Relaxed structures: La2PtN2

In La2PtN2, one N atom in 10 was replaced by C, P or As. All runs used one cell of 25 atoms, in which the atoms and the lattice relaxed.

La2PtN2 (I4/mmm), relaxed in SOGGA (VASP):
{"group": "I4/mmm", "cell": {"a": 3.693, "c": 12.553}, "sites": [["La", "4e", 0, 0, 0.3512], ["N", "4e", 0, 0, 0.1638], ["Pt", "2a", 0, 0, 0]]}

La2PtN2 (I4/mmm), relaxed in r2SCAN+rVV10 (our DFT code):
{"group": "I4/mmm", "cell": {"a": 3.723, "c": 12.732}, "sites": [["La", "4e", 0, 0, 0.3509], ["N", "4e", 0, 0, 0.1648], ["Pt", "2a", 0, 0, 0]]}

La2PtN2 (I4/mmm), relaxed in HSE06 (our DFT code):
{"group": "I4/mmm", "cell": {"a": 3.727, "c": 12.755}, "sites": [["La", "4e", 0, 0, 0.3497], ["N", "4e", 0, 0, 0.1648], ["Pt", "2a", 0, 0, 0]]}

La2PtN2 (I4/mmm), relaxed in HSE12 (our DFT code):
{"group": "I4/mmm", "cell": {"a": 3.725, "c": 12.76}, "sites": [["La", "4e", 0, 0, 0.3496], ["N", "4e", 0, 0, 0.1647], ["Pt", "2a", 0, 0, 0]]}

C substituting for N in La2PtN2 (I4/mmm), 1 in 10, relaxed in r2SCAN (our DFT code):
{"group": "I4", "cell": {"a": 8.424, "c": 12.736}, "sites": [["C", "2a", 0, 0, 0.0464], ["La", "2a", 0, 0, 0.5512], ["La", "2a", 0, 0, 0.8456], ["La", "8c", 0.1019, 0.6996, 0.3489], ["La", "8c", 0.1034, 0.6936, 0.0498], ["N", "2a", 0, 0, 0.3641], ["N", "8c", 0.0989, 0.701, 0.536], ["N", "8c", 0.1003, 0.6993, 0.8636], ["Pt", "2a", 0, 0, 0.1999], ["Pt", "8c", 0.101, 0.7003, 0.6999]]}

C substituting for N in La2PtN2 (I4/mmm), 1 in 10, relaxed in PBEsol (our DFT code):
{"group": "I4", "cell": {"a": 8.337, "c": 12.599}, "sites": [["C", "2a", 0, 0, 0.0457], ["La", "2a", 0, 0, 0.5516], ["La", "2a", 0, 0, 0.8445], ["La", "8c", 0.1019, 0.6994, 0.3486], ["La", "8c", 0.1034, 0.6939, 0.0502], ["N", "2a", 0, 0, 0.3635], ["N", "8c", 0.0991, 0.7009, 0.5366], ["N", "8c", 0.1002, 0.6995, 0.8633], ["Pt", "2a", 0, 0, 0.2001], ["Pt", "8c", 0.1014, 0.7, 0.6999]]}

C substituting for N in La2PtN2 (I4/mmm), 1 in 10, relaxed in SOGGA (VASP):
{"group": "I4", "cell": {"a": 8.302, "c": 12.548}, "sites": [["C", "2a", 0, 0, 0.0453], ["La", "2a", 0, 0, 0.552], ["La", "2a", 0, 0, 0.844], ["La", "8c", 0.102, 0.6993, 0.3483], ["La", "8c", 0.1034, 0.6939, 0.0506], ["N", "2a", 0, 0, 0.3635], ["N", "8c", 0.0991, 0.7009, 0.5365], ["N", "8c", 0.1002, 0.6995, 0.8634], ["Pt", "2a", 0, 0, 0.2001], ["Pt", "8c", 0.1015, 0.6998, 0.7]]}

C substituting for N in La2PtN2 (I4/mmm), 1 in 10, relaxed in r2SCAN+rVV10 (our DFT code):
{"group": "I4", "cell": {"a": 8.384, "c": 12.704}, "sites": [["C", "2a", 0, 0, 0.646], ["La", "2a", 0, 0, 0.1516], ["La", "2a", 0, 0, 0.4452], ["La", "8c", 0.1019, 0.6996, 0.9485], ["La", "8c", 0.1033, 0.6936, 0.6502], ["N", "2a", 0, 0, 0.9641], ["N", "8c", 0.0992, 0.701, 0.1359], ["N", "8c", 0.1003, 0.6993, 0.4637], ["Pt", "2a", 0, 0, 0.7999], ["Pt", "8c", 0.1011, 0.7001, 0.2999]]}

C substituting for N in La2PtN2 (I4/mmm), 1 in 10, relaxed in HSE06 (our DFT code):
{"group": "I4", "cell": {"a": 8.394, "c": 12.719}, "sites": [["C", "2a", 0, 0, 0.0476], ["La", "2a", 0, 0, 0.5501], ["La", "2a", 0, 0, 0.8459], ["La", "8c", 0.1021, 0.6995, 0.3495], ["La", "8c", 0.104, 0.693, 0.049], ["N", "2a", 0, 0, 0.3637], ["N", "8c", 0.0987, 0.7011, 0.5361], ["N", "8c", 0.1003, 0.6996, 0.8636], ["Pt", "2a", 0, 0, 0.2001], ["Pt", "8c", 0.1007, 0.7004, 0.7]]}

P substituting for N in La2PtN2 (I4/mmm), 1 in 10, relaxed in r2SCAN (our DFT code):
{"group": "I4", "cell": {"a": 8.498, "c": 12.902}, "sites": [["La", "2a", 0, 0, 0.5522], ["La", "2a", 0, 0, 0.8337], ["La", "8c", 0.1046, 0.7, 0.3505], ["La", "8c", 0.109, 0.6833, 0.0479], ["N", "2a", 0, 0, 0.3766], ["N", "8c", 0.1014, 0.6952, 0.8611], ["N", "8c", 0.1042, 0.7015, 0.5357], ["P", "2a", 0, 0, 0.0435], ["Pt", "2a", 0, 0, 0.2179], ["Pt", "8c", 0.1028, 0.6972, 0.6989]]}

P substituting for N in La2PtN2 (I4/mmm), 1 in 10, relaxed in PBEsol (our DFT code):
{"group": "I4", "cell": {"a": 8.407, "c": 12.753}, "sites": [["La", "2a", 0, 0, 0.5531], ["La", "2a", 0, 0, 0.8322], ["La", "8c", 0.1046, 0.7001, 0.3504], ["La", "8c", 0.1083, 0.6833, 0.0487], ["N", "2a", 0, 0, 0.3757], ["N", "8c", 0.1011, 0.6952, 0.8608], ["N", "8c", 0.1048, 0.7017, 0.5363], ["P", "2a", 0, 0, 0.0413], ["Pt", "2a", 0, 0, 0.217], ["Pt", "8c", 0.1036, 0.6967, 0.699]]}

P substituting for N in La2PtN2 (I4/mmm), 1 in 10, relaxed in SOGGA (VASP):
{"group": "I4", "cell": {"a": 8.368, "c": 12.703}, "sites": [["La", "2a", 0, 0, 0.5535], ["La", "2a", 0, 0, 0.8317], ["La", "8c", 0.1047, 0.7002, 0.3502], ["La", "8c", 0.1081, 0.6833, 0.049], ["N", "2a", 0, 0, 0.3757], ["N", "8c", 0.101, 0.6953, 0.861], ["N", "8c", 0.1052, 0.7018, 0.5362], ["P", "2a", 0, 0, 0.0406], ["Pt", "2a", 0, 0, 0.2166], ["Pt", "8c", 0.1039, 0.6965, 0.699]]}

P substituting for N in La2PtN2 (I4/mmm), 1 in 10, relaxed in r2SCAN+rVV10 (our DFT code):
{"group": "I4", "cell": {"a": 8.456, "c": 12.862}, "sites": [["La", "2a", 0, 0, 0.5526], ["La", "2a", 0, 0, 0.8331], ["La", "8c", 0.1048, 0.6999, 0.3501], ["La", "8c", 0.1088, 0.6831, 0.0487], ["N", "2a", 0, 0, 0.3762], ["N", "8c", 0.1013, 0.6951, 0.8612], ["N", "8c", 0.1048, 0.7015, 0.5356], ["P", "2a", 0, 0, 0.0427], ["Pt", "2a", 0, 0, 0.2174], ["Pt", "8c", 0.1033, 0.697, 0.6989]]}

P substituting for N in La2PtN2 (I4/mmm), 1 in 10, relaxed in HSE06 (our DFT code):
{"group": "I4", "cell": {"a": 8.463, "c": 12.891}, "sites": [["La", "2a", 0, 0, 0.5513], ["La", "2a", 0, 0, 0.8347], ["La", "8c", 0.1046, 0.7, 0.3512], ["La", "8c", 0.1092, 0.6834, 0.0473], ["N", "2a", 0, 0, 0.3765], ["N", "8c", 0.1013, 0.6955, 0.8612], ["N", "8c", 0.1039, 0.7014, 0.5355], ["P", "2a", 0, 0, 0.0436], ["Pt", "2a", 0, 0, 0.218], ["Pt", "8c", 0.1027, 0.6971, 0.6988]]}

P substituting for N in La2PtN2 (I4/mmm), 1 in 10, relaxed in HSE12 (our DFT code):
{"group": "I4", "cell": {"a": 8.448, "c": 12.935}, "sites": [["La", "2a", 0, 0, 0.551], ["La", "2a", 0, 0, 0.835], ["La", "8c", 0.1039, 0.7011, 0.351], ["La", "8c", 0.1093, 0.6836, 0.0462], ["N", "2a", 0, 0, 0.3788], ["N", "8c", 0.1009, 0.6959, 0.8623], ["N", "8c", 0.1042, 0.7016, 0.5347], ["P", "2a", 0, 0, 0.0443], ["Pt", "2a", 0, 0, 0.219], ["Pt", "8c", 0.1026, 0.6969, 0.6988]]}

As substituting for N in La2PtN2 (I4/mmm), 1 in 10, relaxed in r2SCAN (our DFT code):
{"group": "I4", "cell": {"a": 8.518, "c": 12.948}, "sites": [["As", "2a", 0, 0, 0.0423], ["La", "2a", 0, 0, 0.5527], ["La", "2a", 0, 0, 0.8295], ["La", "8c", 0.1053, 0.7001, 0.3507], ["La", "8c", 0.1109, 0.6802, 0.0473], ["N", "2a", 0, 0, 0.38], ["N", "8c", 0.1018, 0.6942, 0.8607], ["N", "8c", 0.1051, 0.7014, 0.5357], ["Pt", "2a", 0, 0, 0.2233], ["Pt", "8c", 0.1034, 0.6964, 0.6987]]}

As substituting for N in La2PtN2 (I4/mmm), 1 in 10, relaxed in PBEsol (our DFT code):
{"group": "I4", "cell": {"a": 8.429, "c": 12.795}, "sites": [["As", "2a", 0, 0, 0.0398], ["La", "2a", 0, 0, 0.5536], ["La", "2a", 0, 0, 0.8277], ["La", "8c", 0.1055, 0.7, 0.3507], ["La", "8c", 0.1103, 0.68, 0.0483], ["N", "2a", 0, 0, 0.3788], ["N", "8c", 0.1015, 0.6941, 0.8603], ["N", "8c", 0.1058, 0.7016, 0.5364], ["Pt", "2a", 0, 0, 0.222], ["Pt", "8c", 0.1044, 0.6958, 0.6988]]}

As substituting for N in La2PtN2 (I4/mmm), 1 in 10, relaxed in SOGGA (VASP):
{"group": "I4", "cell": {"a": 8.393, "c": 12.743}, "sites": [["As", "2a", 0, 0, 0.0391], ["La", "2a", 0, 0, 0.554], ["La", "2a", 0, 0, 0.827], ["La", "8c", 0.1056, 0.7001, 0.3505], ["La", "8c", 0.1101, 0.6797, 0.0487], ["N", "2a", 0, 0, 0.3788], ["N", "8c", 0.1014, 0.6941, 0.8605], ["N", "8c", 0.1063, 0.7017, 0.5363], ["Pt", "2a", 0, 0, 0.2216], ["Pt", "8c", 0.1047, 0.6955, 0.6989]]}

As substituting for N in La2PtN2 (I4/mmm), 1 in 10, relaxed in r2SCAN+rVV10 (our DFT code):
{"group": "I4", "cell": {"a": 8.477, "c": 12.909}, "sites": [["As", "2a", 0, 0, 0.0414], ["La", "2a", 0, 0, 0.5531], ["La", "2a", 0, 0, 0.8289], ["La", "8c", 0.1056, 0.6999, 0.3504], ["La", "8c", 0.1106, 0.68, 0.0482], ["N", "2a", 0, 0, 0.3795], ["N", "8c", 0.1016, 0.6941, 0.8607], ["N", "8c", 0.1057, 0.7014, 0.5357], ["Pt", "2a", 0, 0, 0.2225], ["Pt", "8c", 0.1039, 0.6961, 0.6987]]}

As substituting for N in La2PtN2 (I4/mmm), 1 in 10, relaxed in HSE06 (our DFT code):
{"group": "I4", "cell": {"a": 8.487, "c": 12.942}, "sites": [["As", "2a", 0, 0, 0.0427], ["La", "2a", 0, 0, 0.5519], ["La", "2a", 0, 0, 0.8305], ["La", "8c", 0.1054, 0.7001, 0.3515], ["La", "8c", 0.1112, 0.6802, 0.0467], ["N", "2a", 0, 0, 0.3798], ["N", "8c", 0.1018, 0.6944, 0.8605], ["N", "8c", 0.1047, 0.7014, 0.5356], ["Pt", "2a", 0, 0, 0.2233], ["Pt", "8c", 0.1033, 0.6963, 0.6986]]}

As substituting for N in La2PtN2 (I4/mmm), 1 in 10, relaxed in HSE12 (our DFT code):
{"group": "I4", "cell": {"a": 8.475, "c": 12.98}, "sites": [["As", "2a", 0, 0, 0.0441], ["La", "2a", 0, 0, 0.5517], ["La", "2a", 0, 0, 0.8313], ["La", "8c", 0.1046, 0.7013, 0.3511], ["La", "8c", 0.1113, 0.6804, 0.0452], ["N", "2a", 0, 0, 0.3821], ["N", "8c", 0.1013, 0.6951, 0.8616], ["N", "8c", 0.1048, 0.7017, 0.5351], ["Pt", "2a", 0, 0, 0.2244], ["Pt", "8c", 0.1031, 0.6962, 0.6986]]}
